Relaxed structures: K3YB2O6

The amount of Al in K3YB2O6 was varied, by putting it in place of one B atom in cells of 48 and 24 atoms. In each cell the atoms and the lattice relaxed.

K3YB2O6 (Pnnm), relaxed in HSE06:
{"group": "Pnnm", "cell": {"a": 6.866, "b": 9.339, "c": 5.525}, "sites": [["B", "4g", 0.2353, 0.6666, 0], ["K", "2a", 0, 0, 0], ["K", "4g", 0.2273, 0.3324, 0], ["O", "4g", 0.1929, 0.3047, 0.5], ["O", "8h", 0.1982, 0.5976, 0.2162], ["Y", "2d", 0, 0.5, 0.5]]}

K3YB2O6 (Pnnm), relaxed in PBEsol:
{"group": "Pnnm", "cell": {"a": 6.788, "b": 9.332, "c": 5.515}, "sites": [["B", "4g", 0.2365, 0.6662, 0], ["K", "2a", 0, 0, 0], ["K", "4g", 0.2256, 0.3322, 0], ["O", "4g", 0.1932, 0.3058, 0.5], ["O", "8h", 0.2, 0.5965, 0.2176], ["Y", "2d", 0, 0.5, 0.5]]}

Al substituting for B in K3YB2O6 (Pnnm), 12.5% Al, relaxed in HSE06:
48
Lattice="-6.898 -0.0141 -5.5824 6.898 0.0141 -5.5824 -0.0193 -9.4216 0" pbc="T T T"
O -1.377 -5.624 -9.972
O 1.452 -3.955 -9.722
K -1.808 -7.858 -8.357
O -1.398 -2.885 -8.411
B -1.824 -1.57 -8.384
B 1.818 -7.841 -8.336
O 1.158 -6.631 -8.291
K 3.395 -4.857 -8.283
Y -0.073 -4.721 -8.328
K 1.996 -1.559 -8.335
O 2.096 -8.516 -7.155
O -4.689 -8.393 -7.201
O -2.054 -0.933 -7.176
O 4.845 -0.881 -7.172
O -1.473 -5.59 -6.776
O 1.295 -3.764 -6.771
Y 3.469 -9.386 -5.582
K -6.899 -9.329 -5.582
Y -3.387 -9.327 -5.582
O -1.962 -7.601 -5.582
O 4.768 -7.547 -5.582
K -5.464 -6.34 -5.582
B -1.649 -6.258 -5.582
K 1.433 -6.332 -5.582
B 5.262 -6.255 -5.582
Al -5.257 -3.15 -5.582
K -1.503 -3.116 -5.582
B 1.604 -3.138 -5.582
K 4.967 -3.128 -5.582
O 2.214 -1.887 -5.582
O -4.846 -1.53 -5.582
K 0.05 -0.058 -5.582
O -1.473 -5.59 -4.388
O 1.295 -3.764 -4.393
O 2.096 -8.516 -4.01
O -4.689 -8.393 -3.964
O -2.054 -0.933 -3.989
O 4.845 -0.881 -3.993
O 1.158 -6.631 -2.874
K 3.395 -4.857 -2.882
K -1.808 -7.858 -2.808
B 1.818 -7.841 -2.829
Y -0.073 -4.721 -2.837
O -1.398 -2.885 -2.754
B -1.824 -1.57 -2.781
K 1.996 -1.559 -2.83
O 1.452 -3.955 -1.443
O -1.377 -5.624 -1.193

Al substituting for B in K3YB2O6 (Pnnm), 12.5% Al, relaxed in PBEsol:
48
Lattice="-6.8268 0.011 -5.5699 6.8268 -0.011 -5.5699 0.0152 -9.4017 0" pbc="T T T"
O -1.351 -5.588 -9.942
O 1.489 -3.967 -9.688
O -1.356 -2.876 -8.398
B -1.793 -1.558 -8.366
K -1.762 -7.835 -8.335
B 1.819 -7.831 -8.318
O 1.139 -6.624 -8.274
K 3.376 -4.874 -8.252
Y -0.058 -4.709 -8.311
K 1.995 -1.561 -8.321
O -4.592 -8.348 -7.177
O 4.803 -0.886 -7.15
O 2.095 -8.512 -7.133
O -2.036 -0.927 -7.149
O -1.464 -5.56 -6.77
O 1.31 -3.779 -6.765
Y 3.465 -9.377 -5.57
K -6.797 -9.268 -5.57
Y -3.313 -9.293 -5.57
O -1.865 -7.6 -5.57
O 4.755 -7.558 -5.57
K -5.382 -6.301 -5.57
K 1.397 -6.34 -5.57
B 5.226 -6.251 -5.57
B -1.614 -6.237 -5.57
Al -5.186 -3.124 -5.57
K -1.478 -3.113 -5.57
B 1.609 -3.145 -5.57
K 4.923 -3.126 -5.57
O 2.197 -1.879 -5.57
O -4.835 -1.48 -5.57
K 0.052 -0.08 -5.57
O -1.464 -5.56 -4.37
O 1.31 -3.779 -4.375
O 2.095 -8.512 -4.006
O -4.592 -8.348 -3.963
O -2.036 -0.927 -3.99
O 4.803 -0.886 -3.989
O 1.139 -6.624 -2.866
K 3.376 -4.874 -2.887
K -1.762 -7.835 -2.805
B 1.819 -7.831 -2.822
Y -0.058 -4.709 -2.828
B -1.793 -1.558 -2.774
K 1.995 -1.561 -2.818
O -1.356 -2.876 -2.742
O 1.489 -3.967 -1.452
O -1.351 -5.588 -1.197

Al substituting for B in K3YB2O6 (Pnnm), 12.5% Al, relaxed in r2SCAN:
48
Lattice="-6.8399 0.0103 -5.5876 6.8399 -0.0103 -5.5876 0.0142 -9.4333 0" pbc="T T T"
O -1.356 -5.611 -9.981
O 1.48 -3.971 -9.729
K -1.755 -7.859 -8.363
O -1.37 -2.881 -8.423
B -1.796 -1.563 -8.393
B 1.823 -7.858 -8.345
O 1.139 -6.657 -8.304
K 3.377 -4.897 -8.276
Y -0.061 -4.724 -8.338
K 1.989 -1.568 -8.348
O 2.104 -8.534 -7.163
O -4.603 -8.376 -7.206
O -2.032 -0.929 -7.181
O 4.819 -0.893 -7.178
O -1.47 -5.582 -6.784
O 1.313 -3.788 -6.779
Y 3.476 -9.408 -5.588
K -6.802 -9.29 -5.588
Y -3.316 -9.324 -5.588
O -1.866 -7.616 -5.588
O 4.765 -7.574 -5.588
K 1.406 -6.363 -5.588
K -5.391 -6.324 -5.588
B -1.619 -6.257 -5.588
B 5.234 -6.271 -5.588
B 1.61 -3.156 -5.588
Al -5.197 -3.135 -5.588
K -1.489 -3.119 -5.588
K 4.919 -3.143 -5.588
O 2.198 -1.893 -5.588
O -4.829 -1.502 -5.588
K 0.056 -0.082 -5.588
O -1.47 -5.582 -4.391
O 1.313 -3.788 -4.396
O 2.104 -8.534 -4.012
O -4.603 -8.376 -3.969
O -2.032 -0.929 -3.994
O 4.819 -0.893 -3.997
O 1.139 -6.657 -2.871
K 3.377 -4.897 -2.899
K -1.755 -7.859 -2.812
B 1.823 -7.858 -2.83
Y -0.061 -4.724 -2.837
O -1.37 -2.881 -2.752
B -1.796 -1.563 -2.782
K 1.989 -1.568 -2.827
O 1.48 -3.971 -1.446
O -1.356 -5.611 -1.194

Al substituting for B in K3YB2O6 (Pnnm), 25% Al, relaxed in HSE06:
24
Lattice="0 0 5.6442 6.9084 0.2086 0 0.2888 9.5038 0" pbc="T T T"
K 0.124 0.08 0
Y 3.616 0.21 0
O 4.899 2.043 0
K 1.456 3.144 0
B 5.323 3.359 0
Al 1.822 6.393 0
K 5.341 6.521 0
O 2.615 7.878 0
O 5.555 4.01 1.194
O 1.423 5.611 1.418
O 2.239 1.02 1.62
O 5.282 8.793 1.617
B 1.897 1.622 2.822
K 5.228 1.739 2.822
O 1.216 2.819 2.822
K 3.446 4.618 2.822
Y 6.871 4.932 2.822
O 5.464 6.725 2.822
K 2.398 7.992 2.822
B 5.363 8.104 2.822
O 2.239 1.02 4.025
O 5.282 8.793 4.028
O 1.423 5.611 4.227
O 5.555 4.01 4.45

Al substituting for B in K3YB2O6 (Pnnm), 25% Al, relaxed in PBEsol:
24
Lattice="0 0 5.6323 6.8306 0.236 0 0.3238 9.4815 0" pbc="T T T"
K 0.14 0.073 0
Y 3.594 0.223 0
O 4.855 2.052 0
K 1.432 3.144 0
B 5.261 3.38 0
Al 1.834 6.382 0
K 5.31 6.533 0
O 2.651 7.865 0
O 5.488 4.036 1.2
O 1.422 5.598 1.425
O 2.214 1.012 1.608
O 5.295 8.807 1.605
B 1.875 1.619 2.816
K 5.191 1.758 2.816
O 1.197 2.826 2.816
K 3.406 4.606 2.816
Y 6.786 4.952 2.816
O 5.382 6.724 2.816
K 2.428 7.972 2.816
B 5.348 8.113 2.816
O 2.214 1.012 4.024
O 5.295 8.807 4.028
O 1.422 5.598 4.208
O 5.488 4.036 4.433

Al substituting for B in K3YB2O6 (Pnnm), 25% Al, relaxed in r2SCAN:
24
Lattice="0 0 5.6506 6.8393 0.2542 0 0.3486 9.506 0" pbc="T T T"
K 0.144 0.091 0
Y 3.602 0.223 0
O 4.845 2.082 0
K 1.461 3.157 0
B 5.274 3.399 0
Al 1.849 6.41 0
K 5.343 6.558 0
O 2.684 7.874 0
O 5.511 4.05 1.196
O 1.42 5.638 1.419
O 2.217 1.016 1.621
O 5.342 8.836 1.617
B 1.887 1.625 2.825
K 5.202 1.777 2.825
O 1.229 2.839 2.825
K 3.423 4.63 2.825
Y 6.806 4.986 2.825
O 5.371 6.756 2.825
K 2.43 7.987 2.825
B 5.375 8.143 2.825
O 2.217 1.016 4.03
O 5.342 8.836 4.034
O 1.42 5.638 4.232
O 5.511 4.05 4.454
